Crystal record: Ba2CaAu (P4/mmm)

Ba2CaAu was built from Ba2SrAu (P4/mmm) by replacing Sr by Ca.

We optimised the atoms and lattice with plane-wave r2SCAN in our DFT code, keeping the symmetry. For comparison we relaxed it with the hybrid HSE06 (our DFT code).

Computing times, on virtual CPUs of a shared AMD EPYC server
Method | k-points | One run
r2SCAN (our DFT code) | 10×10×4 | 47 s on 1 CPU
r2SCAN+SOC (our DFT code) | 10×10×4 | 54 s on 2 CPUs
HSE06 (our DFT code) | 8×8×3 | 35 s on 4 CPUs
One run is the wall time to compute the 4-atom cell from scratch, at fixed geometry with those k-points, plus any analysis of its bands, orbitals and charges, which differs between methods.

The plasma energy is the unscreened one, from the bands' slopes on the Fermi surface, which was sampled on a fine grid of its own, and not on the k-mesh. It is not the plasmon's energy, which is shifted by transitions between bands. Among metals that have been measured, Drude fits to optical data mostly come within 10% of such values for simple and noble metals. They are up to about 40% lower for transition metals and their compounds, and lower still for strongly correlated ones. The mean over directions is a root mean square. Spin-orbit coupling can matter with Au: in tests on metals with 5d elements, it lowered the plasma energy by 5% typically and 17% at most. The resistivity is only the part that phonons cause in a perfect, ordered crystal, by the Boltzmann equation with harmonic phonons and no thermal expansion. In tests, half of 74 compounds measured 1.1 to 2 times r2SCAN's value, or 1.2 to 2.1 times PBEsol's, in part from their defects. A quarter measured more, carbides often several times as much, and a few about a third less than was computed. Spin-orbit coupling is left out, and can matter with Au: in tests with Ta, W, Re, Ir and Pt, leaving it out put the resistivity 4 to 36% low. The mean over directions is the inverse of the mean conductivity, and is near a polycrystal's value. HSE06 tends to make a metal's bands too wide and its moments too large, so a GGA is often nearer to measurement.

data_Ba2CaAu
_symmetry_space_group_name_H-M 'P4/mmm'
_symmetry_Int_Tables_number 123
_cell_length_a 4.045
_cell_length_b 4.045
_cell_length_c 10.431
_cell_angle_alpha 90
_cell_angle_beta 90
_cell_angle_gamma 90
loop_
_atom_site_label
_atom_site_fract_x
_atom_site_fract_y
_atom_site_fract_z
Ca1 0.5 0.5 0
Ba1 0 0 0.3192
Au1 0.5 0.5 0.5

Property | Method and value
Formation energy (eV/atom) | r2SCAN gives −0.393, HSE06 gives −0.337
Volume per atom (Å³) | r2SCAN gives 42.67, HSE06 gives 43.25
Resistivity from phonons at 300 K (mean over directions), in μΩ cm | r2SCAN gives 34.9
Drude plasma energy (mean over directions), in eV | r2SCAN gives 3.16

It has no band gap in r2SCAN. It has none in HSE06 either. Local-orbital LDA in the program SIESTA disagrees on the volume per atom, giving 36.02 Å³.

At 0 K, r2SCAN finds no imaginary vibration in a supercell of 72 atoms.